Relaxed structures: ZrTiN2

One point defect at a time was put into ZrTiN2: Ti vacancy; Ti-on-Zr antisite. The perfect cell has 32 atoms. Its lattice was held, and the atoms relaxed.

A neutral Ti vacancy in ZrTiN2 (R-3m), 32-atom cell, relaxed in PBE:
{"group": "R3m", "cell": {"a": 6.27, "c": 30.645}, "sites": [["N", "3a", 0, 0, 0.0008], ["N", "3a", 0, 0, 0.2437], ["N", "3a", 0, 0, 0.4999], ["N", "3a", 0, 0, 0.7559], ["N", "9b", 0.0016, 0.5008, 0.2443], ["N", "9b", 0.0137, 0.5069, 0.5012], ["N", "9b", 0.1694, 0.3388, 0.334], ["N", "9b", 0.1745, 0.349, 0.0868], ["Ti", "3a", 0, 0, 0.8752], ["Ti", "9b", 0.0123, 0.5062, 0.8695], ["Ti", "9b", 0.1671, 0.3342, 0.4615], ["Zr", "3a", 0, 0, 0.3755], ["Zr", "3a", 0, 0, 0.6217], ["Zr", "9b", 0.167, 0.334, 0.9557], ["Zr", "9b", 0.1689, 0.3379, 0.7134]]}

A neutral Ti-on-Zr antisite in ZrTiN2 (R-3m), 32-atom cell, relaxed in PBE:
{"group": "R3m", "cell": {"a": 6.27, "c": 30.645}, "sites": [["N", "3a", 0, 0, 0.2445], ["N", "3a", 0, 0, 0.5], ["N", "3a", 0, 0, 0.7555], ["N", "3a", 0, 0, 0.9998], ["N", "9b", 0.0004, 0.5002, 0.7554], ["N", "9b", 0.0005, 0.5003, 0.5004], ["N", "9b", 0.0084, 0.5042, 0.2457], ["N", "9b", 0.1697, 0.3394, 0.3319], ["Ti", "3a", 0, 0, 0.1282], ["Ti", "3a", 0, 0, 0.6228], ["Ti", "3a", 0, 0, 0.8713], ["Ti", "9b", 0.0005, 0.5002, 0.1278], ["Ti", "9b", 0.1697, 0.3393, 0.2064], ["Zr", "3a", 0, 0, 0.3775], ["Zr", "9b", 0.0004, 0.5002, 0.622], ["Zr", "9b", 0.0016, 0.5008, 0.3772]]}
